Crystal record: YSbO4 (P2/c)

YSbO4 was built from YTaO4 (P2/c) by replacing Ta by Sb.

GPAW relaxed the cell in PBE, with GPAW's PBE PAW data sets, plane waves to 800 eV, Gaussian smearing of 0.02 eV. That geometry also served for the hybrid HSE06@PBE (GPAW) and r2SCAN (VASP). A copy was also relaxed with the machine-learned potential MACE-MPA-0+D3(BJ).

Computing times, on virtual CPUs of a shared server
Method | k-points | One run
PBE (GPAW) | 6×5×5 | 4.1 min on 4 CPUs
r2SCAN (VASP) | 6×5×5 | not given
HSE06@PBE (GPAW) | 3×3×3 | 3.9 min on 4 CPUs
MACE-MPA-0+D3(BJ) | n/a | under 1 s on 1 CPU
One run is the wall time to compute the 12-atom cell from scratch, at fixed geometry with those k-points, plus any analysis of its bands, orbitals and charges, which differs between methods.

Property | Method and value
Band gap (eV) | PBE gives 2.57, HSE06@PBE gives 4.22, r2SCAN gives 3.08
Formation energy (eV/atom) | PBE gives −2.373, MACE-MPA-0+D3(BJ) gives −2.635
Volume per atom (Å³) | PBE gives 12.97, MACE-MPA-0+D3(BJ) gives 12.83
Bulk modulus (GPa) | MACE-MPA-0+D3(BJ) gives 120
Harmonic-mean electron mass (m_e) | PBE gives 0.454

In PBE the valence edge is mainly O p; the conduction edge is mainly Sb s and O p.

At 0 K, MACE-MPA-0+D3(BJ) finds no imaginary vibration in a supercell of 48 atoms.

{"space_group": "P2/c (No. 13)", "abc_angstrom": [5.149, 5.666, 5.37], "angles": [90, 96.36, 90], "sites": [["O", "4g", 0.2431, 0.1042, 0.6055], ["O", "4g", 0.2811, 0.418, 0.0337], ["Y", "2e", 0, 0.2017, 0.25], ["Sb", "2f", 0.5, 0.6714, 0.25]]}

Y has 6 O at 2.23 to 2.32 Å; Sb has 6 O at 1.93 to 2.10 Å.